Crystal record: SrCa3Ni4C4 (I-42m)

This crystal was built from CaNiN (P42/mmc) by replacing N by C, then replacing 25% of the Ca by Sr in an ordered pattern.

Method
Structure relaxed by r2SCAN in our DFT code. Relaxed separately: the hybrid HSE06 (our DFT code), PBEsol (our DFT code) and the machine-learned potential PET-OMat-S.

Computing times, on virtual CPUs of a shared AMD EPYC server
Method | k-points | One run
r2SCAN (our DFT code) | 6×6×6 | 74 s on 1 CPU
PBEsol (our DFT code) | 6×6×6 | 46 s on 1 CPU
v2-sregTM (VASP) | 6×6×6 | not given
revTPSS (VASP) | 6×6×6 | not given
HSE06 (our DFT code) | 6×6×6 | 72 s on 8 CPUs
PET-OMat-S | n/a | under 1 s on 1 CPU
One run is the wall time to compute the 12-atom cell from scratch, at fixed geometry with those k-points, plus any analysis of its bands, orbitals and charges, which differs between methods.

The properties listed below are for a state with no moment on Ni. The formation energy's elemental references include diamond-cubic C. HSE06 tends to make a metal's bands too wide and its moments too large, so a GGA is often nearer to measurement. The density of states is a broadened average over interpolated bands, and can be 20% or more from the value at the Fermi level itself.

Structure
Tetragonal, I-42m (No. 121), with a = 5.078 Å, c = 15.126 Å
C 8i (0.244, 0.244, 0.3713)
Sr 2a (0, 0, 0)
Ca 2b (0, 0, 1/2), 4e (0, 0, 0.2491)
Ni 8h (0, 1/2, 0.1296)

Properties
Method | Formation energy (eV/atom) | Volume per atom (Å³) | Bulk modulus (GPa) | Density of states within 0.4 eV of E_F (states/eV per atom)
r2SCAN | −0.044 | 16.26 | n/a | 0.40
HSE06 | 0.111 | 16.29 | n/a | 0.30
PBEsol | 0.044 | 15.89 | 99 | 0.45
PET-OMat-S | 0.017 | 16.56 | 92 | n/a

It has no band gap in r2SCAN, and the states at the Fermi level are mainly C p and Ni d. It has none in HSE06 either.

Stability
At 0 K, r2SCAN finds no imaginary vibration at the zone centre. Its r2SCAN energy of mixing from CaNiC and SrNiC in the P42/mmc structure is +6 meV/atom.